Relaxed structures: Ba3In2O6

In Ba3In2O6, one In atom in 6 was replaced by Zr or Tl. All runs used one cell of 33 atoms, in which the atoms and the lattice relaxed.

Ba3In2O6 (started in I4/mmm), relaxed in PBE0:
{"group": "Fmmm", "cell": {"a": 5.927, "b": 5.928, "c": 21.632}, "sites": [["Ba", "4a", 0, 0, 0], ["Ba", "8i", 0, 0, 0.1832], ["In", "8i", 0, 0, 0.3972], ["O", "8i", 0, 0, 0.3015], ["O", "16j", 0.25, 0.25, 0.0839]]}

Zr substituting for In in Ba3In2O6 (I4/mmm), 1 in 6, relaxed in r2SCAN:
{"group": "Fmm2", "cell": {"a": 5.988, "b": 17.954, "c": 21.488}, "sites": [["Ba", "4a", 0, 0, 0.1477], ["Ba", "4a", 0, 0, 0.3358], ["Ba", "4a", 0, 0, 0.5133], ["Ba", "8c", 0, 0.1664, 0.0151], ["Ba", "8c", 0, 0.1693, 0.8351], ["Ba", "8c", 0, 0.1729, 0.6498], ["In", "4a", 0, 0, 0.9345], ["In", "8c", 0, 0.1652, 0.2341], ["In", "8c", 0, 0.1665, 0.434], ["O", "4a", 0, 0, 0.0321], ["O", "4a", 0, 0, 0.6392], ["O", "8b", 0.25, 0.25, 0.2484], ["O", "8b", 0.25, 0.25, 0.4187], ["O", "8c", 0, 0.1653, 0.5319], ["O", "8c", 0, 0.1656, 0.1366], ["O", "16e", 0.2425, 0.08, 0.7472], ["O", "16e", 0.2498, 0.0826, 0.9179], ["Zr", "4a", 0, 0, 0.7295]]}

Zr substituting for In in Ba3In2O6 (I4/mmm), 1 in 6, relaxed in PBEsol:
{"group": "Fmm2", "cell": {"a": 5.963, "b": 17.879, "c": 21.231}, "sites": [["Ba", "4a", 0, 0, 0.1535], ["Ba", "4a", 0, 0, 0.3309], ["Ba", "4a", 0, 0, 0.5186], ["Ba", "8c", 0, 0.1661, 0.6517], ["Ba", "8c", 0, 0.1693, 0.8316], ["Ba", "8c", 0, 0.173, 0.0164], ["In", "4a", 0, 0, 0.7325], ["In", "8c", 0, 0.165, 0.4325], ["In", "8c", 0, 0.1665, 0.2325], ["O", "4a", 0, 0, 0.0282], ["O", "4a", 0, 0, 0.6339], ["O", "8b", 0.25, 0.25, 0.2485], ["O", "8b", 0.25, 0.25, 0.4177], ["O", "8c", 0, 0.1649, 0.1336], ["O", "8c", 0, 0.1656, 0.5311], ["O", "16e", 0.2422, 0.0799, 0.9191], ["O", "16e", 0.2499, 0.0827, 0.2495], ["Zr", "4a", 0, 0, 0.9371]]}

Zr substituting for In in Ba3In2O6 (I4/mmm), 1 in 6, relaxed in HSE06:
{"group": "Fmm2", "cell": {"a": 5.975, "b": 17.921, "c": 21.462}, "sites": [["Ba", "4a", 0, 0, 0.1477], ["Ba", "4a", 0, 0, 0.336], ["Ba", "4a", 0, 0, 0.5134], ["Ba", "8c", 0, 0.1664, 0.0151], ["Ba", "8c", 0, 0.1696, 0.8352], ["Ba", "8c", 0, 0.1733, 0.6496], ["In", "4a", 0, 0, 0.9353], ["In", "8c", 0, 0.1651, 0.2336], ["In", "8c", 0, 0.1664, 0.4345], ["O", "4a", 0, 0, 0.0325], ["O", "4a", 0, 0, 0.6392], ["O", "8b", 0.25, 0.25, 0.2486], ["O", "8b", 0.25, 0.25, 0.4189], ["O", "8c", 0, 0.1651, 0.5321], ["O", "8c", 0, 0.1662, 0.1364], ["O", "16e", 0.2424, 0.0798, 0.7469], ["O", "16e", 0.2496, 0.0825, 0.9179], ["Zr", "4a", 0, 0, 0.7291]]}

Tl substituting for In in Ba3In2O6 (I4/mmm), 1 in 6, relaxed in r2SCAN:
{"group": "Fmm2", "cell": {"a": 5.975, "b": 17.926, "c": 21.635}, "sites": [["Ba", "4a", 0, 0, 0.1503], ["Ba", "4a", 0, 0, 0.3335], ["Ba", "4a", 0, 0, 0.515], ["Ba", "8c", 0, 0.1659, 0.6496], ["Ba", "8c", 0, 0.1667, 0.8336], ["Ba", "8c", 0, 0.1668, 0.016], ["In", "4a", 0, 0, 0.9358], ["In", "8c", 0, 0.1667, 0.4355], ["In", "8c", 0, 0.1687, 0.2304], ["O", "4a", 0, 0, 0.0319], ["O", "4a", 0, 0, 0.6325], ["O", "8b", 0.25, 0.25, 0.2491], ["O", "8b", 0.25, 0.25, 0.4174], ["O", "8c", 0, 0.167, 0.1343], ["O", "8c", 0, 0.167, 0.5315], ["O", "16e", 0.2436, 0.086, 0.2506], ["O", "16e", 0.2499, 0.0833, 0.9178], ["Tl", "4a", 0, 0, 0.7329]]}

Tl substituting for In in Ba3In2O6 (I4/mmm), 1 in 6, relaxed in PBEsol:
{"group": "Fmm2", "cell": {"a": 5.951, "b": 17.852, "c": 21.4}, "sites": [["Ba", "4a", 0, 0, 0.1504], ["Ba", "4a", 0, 0, 0.3335], ["Ba", "4a", 0, 0, 0.5146], ["Ba", "8c", 0, 0.166, 0.6498], ["Ba", "8c", 0, 0.1667, 0.8336], ["Ba", "8c", 0, 0.1668, 0.0156], ["In", "4a", 0, 0, 0.9359], ["In", "8c", 0, 0.1667, 0.4355], ["In", "8c", 0, 0.1687, 0.2302], ["O", "4a", 0, 0, 0.0329], ["O", "4a", 0, 0, 0.6314], ["O", "8b", 0.25, 0.25, 0.2495], ["O", "8b", 0.25, 0.25, 0.417], ["O", "8c", 0, 0.1669, 0.1332], ["O", "8c", 0, 0.1672, 0.5325], ["O", "16e", 0.2438, 0.0859, 0.2511], ["O", "16e", 0.2499, 0.0833, 0.9175], ["Tl", "4a", 0, 0, 0.7327]]}

Tl substituting for In in Ba3In2O6 (I4/mmm), 1 in 6, relaxed in PBE0:
{"group": "Fmm2", "cell": {"a": 5.955, "b": 17.87, "c": 21.624}, "sites": [["Ba", "4a", 0, 0, 0.1515], ["Ba", "4a", 0, 0, 0.3331], ["Ba", "4a", 0, 0, 0.5168], ["Ba", "8c", 0, 0.1662, 0.0173], ["Ba", "8c", 0, 0.1667, 0.8331], ["Ba", "8c", 0, 0.1667, 0.6506], ["In", "4a", 0, 0, 0.7303], ["In", "8c", 0, 0.1668, 0.2306], ["In", "8c", 0, 0.1684, 0.4367], ["O", "4a", 0, 0, 0.0343], ["O", "4a", 0, 0, 0.6346], ["O", "8b", 0.25, 0.25, 0.2494], ["O", "8b", 0.25, 0.25, 0.4177], ["O", "8c", 0, 0.1668, 0.5325], ["O", "8c", 0, 0.1673, 0.135], ["O", "16e", 0.2444, 0.0856, 0.4159], ["O", "16e", 0.25, 0.0833, 0.7488], ["Tl", "4a", 0, 0, 0.9347]]}

Tl substituting for In in Ba3In2O6 (I4/mmm), 1 in 6, relaxed in HSE06:
{"group": "Fmm2", "cell": {"a": 5.958, "b": 17.876, "c": 21.623}, "sites": [["Ba", "4a", 0, 0, 0.1498], ["Ba", "4a", 0, 0, 0.3336], ["Ba", "4a", 0, 0, 0.5151], ["Ba", "8c", 0, 0.1662, 0.6494], ["Ba", "8c", 0, 0.1667, 0.8335], ["Ba", "8c", 0, 0.1668, 0.0161], ["In", "4a", 0, 0, 0.9363], ["In", "8c", 0, 0.1668, 0.436], ["In", "8c", 0, 0.1684, 0.2299], ["O", "4a", 0, 0, 0.0321], ["O", "4a", 0, 0, 0.6323], ["O", "8b", 0.25, 0.25, 0.249], ["O", "8b", 0.25, 0.25, 0.4172], ["O", "8c", 0, 0.1667, 0.1342], ["O", "8c", 0, 0.1673, 0.5317], ["O", "16e", 0.2444, 0.0856, 0.2508], ["O", "16e", 0.25, 0.0833, 0.9179], ["Tl", "4a", 0, 0, 0.732]]}
